Monoclinic ScNbCl8 from first principles

The starting structure is that of HfCl4 (P2/c), with Hf replaced by equal parts of Sc and Nb in one ordered arrangement.

We optimised the atoms and lattice with plane-wave PBE+D3(BJ) in our DFT code, keeping the symmetry. We then ran the hybrid HSE06 (VASP) on the result. For comparison we relaxed it with the machine-learned potential SevenNet-l3i5+D3(BJ).

Computing times, on virtual CPUs of a shared Intel Xeon (Granite Rapids) server
Method | k-points | One run
PBE+D3(BJ) (our DFT code) | 5×4×4 | 2.4 min on 1 CPU
HSE06 (VASP) | 3×2×3 | not given
SevenNet-l3i5+D3(BJ) | n/a | under 1 s on 1 CPU
One run is the wall time to compute the 10-atom cell from scratch, at fixed geometry with those k-points, plus any analysis of its bands, orbitals and charges, which differs between methods.

data_ScNbCl8
_symmetry_space_group_name_H-M 'P2'
_symmetry_Int_Tables_number 3
_cell_length_a 6.113
_cell_length_b 7.273
_cell_length_c 6.231
_cell_angle_alpha 90
_cell_angle_beta 107.19
_cell_angle_gamma 90
loop_
_atom_site_label
_atom_site_fract_x
_atom_site_fract_y
_atom_site_fract_z
Cl1 0.2493 0.617 0.2735
Cl2 0.2199 0.8625 0.7416
Cl3 0.2738 0.129 0.2353
Cl4 0.2304 0.4006 0.7273
Sc1 0.5 0.3237 0.5
Nb1 0 0.658 0.5

Property | Method and value
Band gap (eV) | PBE+D3(BJ) gives 1.54, HSE06 gives 2.57
Formation energy (eV/atom) | PBE+D3(BJ) gives −1.677, SevenNet-l3i5+D3(BJ) gives −1.639
Volume per atom (Å³) | PBE+D3(BJ) gives 26.47, SevenNet-l3i5+D3(BJ) gives 26.61
Bulk modulus (GPa) | PBE+D3(BJ) gives 12, SevenNet-l3i5+D3(BJ) gives 11
Shear modulus (GPa) | PBE+D3(BJ) gives 6, SevenNet-l3i5+D3(BJ) gives 7

In PBE+D3(BJ) the gap is indirect; the valence edge is mainly Cl p; the conduction edge is mainly Nb d. mBJ in the program VASP has no result, as it failed a test of convergence.

At 0 K, PBE+D3(BJ) finds no imaginary vibration at the zone centre.